Relaxed structures: GaAlN2

In GaAlN2, one Al atom in 8 was replaced by Mg, Zn or Ge. All runs used one cell of 32 atoms, in which the atoms and the lattice relaxed.

GaAlN2 (Pmc21), relaxed in PBE (Quantum ESPRESSO):
{"group": "Pmc2_1", "cell": {"a": 3.174, "b": 5.489, "c": 5.144}, "sites": [["Al", "2a", 0, 0.3343, 0.4981], ["Ga", "2b", 0.5, 0.1685, 0.9987], ["N", "2a", 0, 0.341, 0.8692], ["N", "2b", 0.5, 0.1739, 0.384]]}

Mg substituting for Al in GaAlN2 (Pmc21), 1 in 8, spin-polarized, relaxed in PBE (Quantum ESPRESSO):
32
Lattice="0 5.5204 5.1625 0 -5.5225 5.1648 6.3811 -0.0011 5.1636" pbc="T T T"
Ga 1.618 -0.93 2.594
Mg 0 1.841 2.607
N 0 -1.865 3.232
N 1.709 0.888 3.23
Al 0 -1.847 5.157
Al 3.188 -1.85 5.178
Ga 1.609 0.92 5.173
Ga 4.787 0.927 5.153
Al 0 3.696 5.185
N 0 -3.644 5.706
N 1.593 -0.968 5.77
N 4.773 -0.957 5.772
N 0 1.883 5.825
N 3.199 1.883 5.843
N 1.608 4.564 5.771
Al 3.193 -3.686 7.757
Ga 1.589 -0.921 7.758
Ga 4.764 -0.931 7.757
Al 3.188 1.836 7.756
Al 0 1.854 7.754
N 4.789 -4.552 8.327
N 1.592 0.969 8.325
N 3.175 -1.9 8.425
N 4.672 0.887 8.394
N 3.206 3.622 8.424
N 0 -1.752 8.471
Al 3.193 -1.851 10.341
Ga 1.594 0.926 10.316
Ga 4.772 0.919 10.336
N 4.788 -0.969 10.934
N 3.182 1.882 11.006
Ga 4.792 -0.922 12.921

Zn substituting for Al in GaAlN2 (Pmc21), 1 in 8, spin-polarized, relaxed in PBE (Quantum ESPRESSO):
32
Lattice="0 5.5043 5.168 0 -5.501 5.1645 6.3703 0.0016 5.1663" pbc="T T T"
Ga 1.602 -0.924 2.59
Zn 0 1.836 2.582
N 0 -1.86 3.244
N 1.68 0.908 3.226
Al 0 -1.833 5.165
Al 3.181 -1.839 5.178
Ga 1.596 0.928 5.178
Ga 4.773 0.924 5.158
Al 0 3.674 5.191
N 0 -3.634 5.721
N 1.59 -0.96 5.772
N 4.768 -0.955 5.775
N 0 1.879 5.846
N 3.191 1.878 5.846
N 1.602 4.548 5.777
Al 3.186 -3.662 7.754
Ga 1.592 -0.923 7.756
Ga 4.768 -0.922 7.756
Al 0 1.847 7.765
Al 3.184 1.84 7.756
N 4.777 -4.538 8.335
N 1.593 0.964 8.337
N 3.177 -1.881 8.429
N 4.69 0.909 8.393
N 3.193 3.621 8.431
N 0 -1.77 8.468
Al 3.189 -1.838 10.344
Ga 1.597 0.925 10.324
Ga 4.775 0.93 10.345
N 4.78 -0.958 10.939
N 3.179 1.88 11.013
Ga 4.778 -0.921 12.923

Ge substituting for Al in GaAlN2 (Pmc21), 1 in 8, relaxed in PBE (Quantum ESPRESSO):
32
Lattice="0 5.5178 5.1929 0 -5.5168 5.1918 6.3768 0.0005 5.1924" pbc="T T T"
Ga 1.597 -0.951 2.595
Ge 0 1.849 2.597
N 1.598 0.956 3.211
N 0 -1.885 3.276
Al 0 -1.825 5.185
Al 3.184 -1.847 5.197
Ga 1.595 0.933 5.23
Ga 4.763 0.917 5.181
Al 0 3.677 5.227
N 1.592 -0.962 5.792
N 4.778 -0.962 5.795
N 1.599 4.555 5.795
N 0 -3.635 5.854
N 0 1.888 5.883
N 3.195 1.887 5.878
Al 3.198 -3.659 7.789
Ga 4.78 -0.951 7.787
Ga 1.613 -0.919 7.783
Al 0 1.843 7.802
Al 3.179 1.859 7.79
N 4.778 -4.555 8.384
N 1.599 0.962 8.384
N 4.779 0.956 8.404
N 0 -1.871 8.481
N 3.185 -1.883 8.474
N 3.192 3.634 8.474
Al 3.192 -1.846 10.39
Ga 1.614 0.917 10.373
Ga 4.782 0.934 10.423
N 4.785 -0.961 10.985
N 3.182 1.887 11.071
Ga 4.764 -0.919 12.975
